Crystal record: Co8BC3 (C2/m)

Co8BC3 was derived from Co2C (Pnnm) by replacing 25% of the C by B in an ordered pattern.

How was it computed?
Our DFT code relaxed the cell in r2SCAN, with our DFT code's soft PAW datasets, plane waves to 500 eV, Gaussian smearing of 0.1 eV. That geometry also served for PBEsol+SOC (VASP). A copy was also relaxed with the hybrid HSE06 (our DFT code) and PBEsol (our DFT code).

Computing times, on virtual CPUs of a shared AMD EPYC server
Method | k-points | One run
r2SCAN (our DFT code) | 8×8×8 | 2.1 min on 4 CPUs
PBEsol (our DFT code) | 8×8×8 | 2.6 min on 2 CPUs
PBEsol+SOC (VASP) | 8×8×8 | not given
HSE06 (our DFT code) | 8×8×8 | 2.8 min on 16 CPUs
One run is the wall time to compute the 12-atom cell from scratch, at fixed geometry with those k-points, plus any analysis of its bands, orbitals and charges, which differs between methods.

r2SCAN tends to overstate a metal's moments. The formation energy's elemental references include diamond-cubic C. HSE06 tends to make a metal's bands too wide and its moments too large, so a GGA is often nearer to measurement. The density of states is a broadened average over interpolated bands, and can be 20% or more from the value at the Fermi level itself. The spins were started parallel, and another order may lie lower.

Where are the atoms?
The crystal is monoclinic, C2/m (No. 12), with a = 8.515 Å, b = 5.791 Å, c = 6.146 Å, β = 133.6°. Its sites are B 2a (0, 0, 0); C 2b (0, 1/2, 0), 4h (0, 0.248, 1/2); Co 4i (0.309, 0, 0.359), 4i (0.196, 0, 0.650), 8j (0.450, 0.242, 0.149).

What is known of its stability?
At 0 K, PBEsol finds no imaginary vibration at the zone centre. In r2SCAN it is unstable against its elements.

What does the calculation predict?
Property | r2SCAN | HSE06 | PBEsol | PBEsol+SOC
Formation energy (eV/atom) | 0.175 | n/a | −0.001 | n/a
Spin moment per atom (μB) | 0.48 | 0.69 | 0.06 | 0.18
Volume per atom (Å³) | 9.14 | n/a | 8.88 | n/a
Bulk modulus (GPa) | 223 | n/a | 279 | n/a
Density of states within 0.4 eV of E_F (states/eV per atom) | 0.75 | 0.20 | 1.09 | 1.19
Shear modulus (GPa) | 81 | n/a | 104 | n/a
Debye temperature from elasticity (K) | 513 | n/a | 579 | n/a

It has no band gap in r2SCAN, and the states at the Fermi level are mainly Co d. It has none in HSE06 either.